Relaxed structures: Mg2ZnO3

Films of Mg2ZnO3 with (100) faces were cut to different thicknesses. Each has the bulk's composition, and bare surfaces. Indices refer to the conventional cell of the ordered crystal (P21/m). On the cubic axes of the simpler crystal in which Mg and Zn aren't told apart, (100) is of the type {211}. The in-plane lattice was held at the bulk's, and all atoms relaxed.

Mg2ZnO3 (P21/m), relaxed in LDA (VASP):
{"group": "P2_1/m", "cell": {"a": 5.114, "b": 2.963, "c": 7.246, "beta": 90.07}, "sites": [["Mg", "2e", 0.2492, 0.75, 0.0033], ["Mg", "2e", 0.4152, 0.25, 0.6684], ["O", "2e", 0.0868, 0.25, 0.8377], ["O", "2e", 0.2562, 0.75, 0.502], ["O", "2e", 0.4211, 0.25, 0.165], ["Zn", "2e", 0.0836, 0.25, 0.3333]]}

The (100) surface of Mg2ZnO3 (P21/m), 5.1 Å film, relaxed in LDA (VASP):
12
Lattice="2.9626 0 0 0 7.2457 0 0 0 17.2591" pbc="T T F"
O 0.741 6.971 6.421
O 2.222 3.801 6.937
Mg 0.741 5.24 7.125
Zn 0.741 2.667 7.286
Mg 2.222 0.31 7.405
O 0.741 1.352 8.604
O 2.222 5.887 8.655
Mg 0.741 6.929 9.854
Zn 2.222 4.573 9.973
Mg 2.222 1.999 10.134
O 0.741 3.438 10.323
O 2.222 0.269 10.838

The (100) surface of Mg2ZnO3 (P21/m), 10.2 Å film, relaxed in LDA (VASP):
24
Lattice="2.9626 0 0 0 7.2457 0 0 0 22.3731" pbc="T T F"
O 0.741 6.239 6.598
Zn 0.741 2.571 6.786
Mg 2.222 7.162 7.277
O 2.222 3.587 7.369
Mg 0.741 4.959 8.035
O 0.741 1.246 8.194
Mg 2.222 2.416 9.149
O 2.222 6.04 9.072
O 0.741 3.613 9.865
Mg 0.741 7.196 9.905
O 2.222 1.159 10.722
Zn 2.222 4.828 10.715
Zn 0.741 2.405 11.658
O 0.741 6.073 11.651
Mg 2.222 0.037 12.468
O 2.222 3.619 12.508
Mg 0.741 4.817 13.225
O 0.741 1.193 13.301
O 2.222 5.987 14.179
Mg 2.222 2.274 14.338
O 0.741 3.645 15.004
Mg 0.741 0.071 15.096
Zn 2.222 4.662 15.587
O 2.222 0.994 15.775

The (100) surface of Mg2ZnO3 (P21/m), 15.3 Å film, relaxed in LDA (VASP):
36
Lattice="2.9626 0 0 0 7.2457 0 0 0 27.4871" pbc="T T F"
O 0.741 6.229 6.598
Zn 0.741 2.57 6.776
Mg 2.222 7.16 7.281
O 2.222 3.584 7.371
Mg 0.741 4.952 8.045
O 0.741 1.242 8.194
Mg 2.222 2.416 9.14
O 2.222 6.041 9.072
O 0.741 3.611 9.86
Mg 0.741 7.191 9.905
O 2.222 1.164 10.733
Zn 2.222 4.834 10.732
Zn 0.741 2.415 11.629
O 0.741 6.066 11.645
Mg 2.222 0.011 12.46
O 2.222 3.627 12.493
O 0.741 1.189 13.333
Mg 0.741 4.836 13.302
Mg 2.222 2.39 14.185
O 2.222 6.037 14.154
O 0.741 3.599 14.994
Mg 0.741 7.215 15.027
O 2.222 1.16 15.842
Zn 2.222 4.811 15.858
Zn 0.741 2.392 16.755
O 0.741 6.062 16.754
Mg 2.222 0.036 17.582
O 2.222 3.615 17.627
Mg 0.741 4.81 18.347
O 0.741 1.185 18.415
O 2.222 5.984 19.293
Mg 2.222 2.275 19.442
O 0.741 3.642 20.116
Mg 0.741 0.066 20.206
Zn 2.222 4.656 20.711
O 2.222 0.998 20.889
